Relaxed structures: Sn2GeSi11

One point defect at a time was put into Sn2GeSi11: Si vacancy (site 3 of 11); Si vacancy (site 7 of 11); Si vacancy (site 11 of 11). The perfect cell has 42 atoms. Its lattice was held, and the atoms relaxed.

Sn2GeSi11 (Cm), relaxed in PBEsol:
{"group": "Cm", "cell": {"a": 6.862, "b": 3.952, "c": 22.842, "beta": 95.64}, "sites": [["Ge", "2a", 0.3933, 0, 0.1802], ["Si", "2a", 0.0032, 0.5, 0.5092], ["Si", "2a", 0.0373, 0.5, 0.612], ["Si", "2a", 0.0717, 0, 0.2148], ["Si", "2a", 0.106, 0, 0.3182], ["Si", "2a", 0.1807, 0.5, 0.0421], ["Si", "2a", 0.2149, 0, 0.6444], ["Si", "2a", 0.2493, 0, 0.7481], ["Si", "2a", 0.2835, 0.5, 0.3504], ["Si", "2a", 0.3582, 0, 0.0743], ["Si", "2a", 0.4269, 0.5, 0.7805], ["Si", "2a", 0.461, 0.5, 0.8833], ["Sn", "2a", 0.1427, 0.5, 0.9283], ["Sn", "2a", 0.3215, 0.5, 0.4643]]}

A neutral Si vacancy (site 3 of 11) in Sn2GeSi11 (Cm), 42-atom cell, relaxed in PBEsol:
41
Lattice="-0.0075 -6.8494 0.0031 -5.9355 3.4182 0.0031 0.0203 2.2934 -22.7327" pbc="T T T"
Sn -3.955 -2.278 -21.165
Sn 0.014 -2.288 -21.166
Sn -1.951 1.149 -21.169
Si -1.968 -1.14 -20.075
Si -3.94 2.282 -20.075
Si 0.01 -4.563 -20.03
Si -5.925 -1.159 -17.653
Si -1.967 -1.152 -17.716
Si -3.94 2.271 -17.716
Si -1.986 -3.423 -16.933
Si -3.928 -0.001 -16.933
Si -5.921 3.381 -16.932
Si -1.991 -3.432 -14.547
Si -3.923 -0.01 -14.548
Si -5.921 3.362 -14.549
Si -3.995 -2.283 -13.793
Si -5.925 1.054 -13.765
Si -1.919 1.143 -13.796
Si -4.625 -1.916 -11.464
Si -1.29 1.514 -11.467
Si -5.927 0.324 -11.412
Sn -1.989 -1.139 -10.803
Sn -3.935 2.276 -10.803
Sn 0 -4.511 -8.542
Si -1.976 -1.103 -8.157
Si -3.954 2.321 -8.157
Si -2.071 -3.335 -7.431
Si 0.003 -0.055 -7.44
Si -3.865 0.089 -7.431
Si -1.97 -3.412 -5.065
Si -3.969 0.01 -5.065
Si 0.002 0.033 -5.067
Ge -3.956 -2.27 -4.252
Ge -0.001 -2.259 -4.253
Ge -1.982 1.157 -4.255
Si -3.961 -2.278 -1.814
Si -0.001 -2.276 -1.817
Si -1.978 1.149 -1.817
Si -0.005 -4.561 -1.058
Si -1.978 -1.135 -1.06
Si -3.96 2.288 -1.06

A neutral Si vacancy (site 7 of 11) in Sn2GeSi11 (Cm), 42-atom cell, relaxed in PBEsol:
41
Lattice="-0.0075 -6.8494 0.0031 -5.9355 3.4182 0.0031 0.0203 2.2934 -22.7327" pbc="T T T"
Sn -3.981 -2.252 -20.972
Sn -1.962 1.129 -20.98
Sn -5.886 1.171 -20.972
Si -1.966 -1.187 -19.86
Si -0.049 -4.515 -19.839
Si -3.883 2.329 -19.84
Si -0.112 -4.479 -17.474
Si -1.967 -1.264 -17.5
Si -3.824 2.365 -17.474
Si -3.943 0.004 -17.016
Si 0.008 0.009 -17.019
Si -1.971 -3.42 -15.855
Si -3.943 0.001 -14.688
Si 0.008 0.005 -14.691
Si -3.831 -2.361 -14.231
Si -0.111 -2.355 -14.234
Si -1.968 1.274 -14.208
Si -3.894 -2.324 -11.866
Si -0.051 -2.319 -11.868
Si -1.969 1.197 -11.847
Sn -5.897 -1.17 -10.73
Sn -1.973 -1.119 -10.729
Sn -3.984 2.258 -10.733
Si -5.921 -1.154 -8.086
Si -1.975 -1.132 -8.088
Si -3.965 2.273 -8.089
Si -1.979 -3.429 -7.34
Si -3.952 -0.003 -7.306
Si 0.002 0.001 -7.309
Si -1.979 -3.428 -4.944
Si -3.952 -0.001 -4.921
Si 0.001 0.004 -4.924
Ge -3.956 -2.287 -4.11
Ge -0.003 -2.283 -4.113
Ge -1.975 1.145 -4.089
Si -3.957 -2.284 -1.665
Si -0.003 -2.28 -1.668
Si -1.976 1.147 -1.633
Si -1.98 -1.151 -0.889
Si -5.925 -1.138 -0.884
Si -3.97 2.289 -0.887

A neutral Si vacancy (site 11 of 11) in Sn2GeSi11 (Cm), 42-atom cell, spin-polarized, relaxed in PBEsol:
41
Lattice="-0.0075 -6.8494 0.0031 -5.9355 3.4182 0.0031 0.0203 2.2934 -22.7327" pbc="T T T"
Sn -3.98 -2.3 -21.325
Sn 0.008 -2.251 -21.316
Sn -1.943 1.129 -21.319
Si 0.005 -4.554 -20.188
Si -1.985 -1.147 -20.192
Si -3.939 2.278 -20.189
Si 0.006 -4.555 -17.829
Si -1.977 -1.141 -17.832
Si -3.942 2.282 -17.83
Si -1.973 -3.421 -17.06
Si -3.951 0.001 -17.06
Si 0.009 0.004 -17.077
Si -1.971 -3.42 -14.681
Si -3.95 0.002 -14.681
Si 0.01 0.003 -14.692
Si -3.954 -2.283 -13.921
Si 0.007 -2.277 -13.912
Si -1.968 1.144 -13.924
Si -3.952 -2.279 -11.561
Si -1.966 1.147 -11.564
Si -5.926 1.144 -11.543
Sn -1.979 -1.133 -10.454
Sn -3.94 2.29 -10.453
Sn -5.931 -1.149 -10.448
Si -5.93 -1.159 -7.829
Si -1.986 -1.129 -7.834
Si -3.929 2.295 -7.834
Si -1.939 -3.401 -7.076
Si -3.983 0.021 -7.08
Si -5.925 3.385 -7.083
Si -1.894 -3.372 -4.702
Si -4.024 0.051 -4.708
Si -5.923 3.338 -4.711
Ge -3.953 -2.277 -4.08
Ge -1.966 1.148 -4.083
Ge -5.921 1.15 -3.454
Si -3.968 -2.288 -1.685
Si -1.975 1.133 -1.688
Si -0.011 -4.426 -1.202
Si -1.865 -1.223 -1.204
Si -4.079 2.204 -1.218
